Relaxed structures: GaTe

A uniaxial stress strained a sheet of GaTe along a shortest lattice vector. Positive strain is tensile. The atoms and the rest of the lattice relaxed, so that the only stress is the imposed one.

A sheet of GaTe, -0.75% uniaxial strain along a shortest lattice vector, relaxed in PBEsol (GPAW):
4
Lattice="4.0204 0 0 -2.0102 3.5139 0 0 0 18.0144" pbc="T T F"
Te 2.01 1.168 6.507
Ga 0 2.346 7.789
Ga 0 2.346 10.225
Te 2.01 1.168 11.507

A sheet of GaTe, +0.75% uniaxial strain along a shortest lattice vector, relaxed in PBEsol (GPAW):
4
Lattice="4.0811 0 0 -2.0406 3.5018 0 0 0 18.0144" pbc="T T F"
Te 2.041 1.171 6.518
Ga 0 2.331 7.788
Ga 0 2.331 10.226
Te 2.041 1.171 11.497

A sheet of GaTe, +1.5% uniaxial strain along a shortest lattice vector, relaxed in PBEsol (GPAW):
4
Lattice="4.1115 0 0 -2.0557 3.4956 0 0 0 18.0144" pbc="T T F"
Te 2.056 1.172 6.523
Ga 0 2.324 7.788
Ga 0 2.324 10.226
Te 2.056 1.172 11.491

A sheet of GaTe, +1.5% uniaxial strain along a shortest lattice vector, other dimensions held, relaxed in PBEsol (GPAW):
4
Lattice="4.1115 0 0 -2.0557 3.508 0 0 0 18.0144" pbc="T T F"
Te 2.056 1.175 6.526
Ga 0 2.333 7.788
Ga 0 2.333 10.226
Te 2.056 1.175 11.488
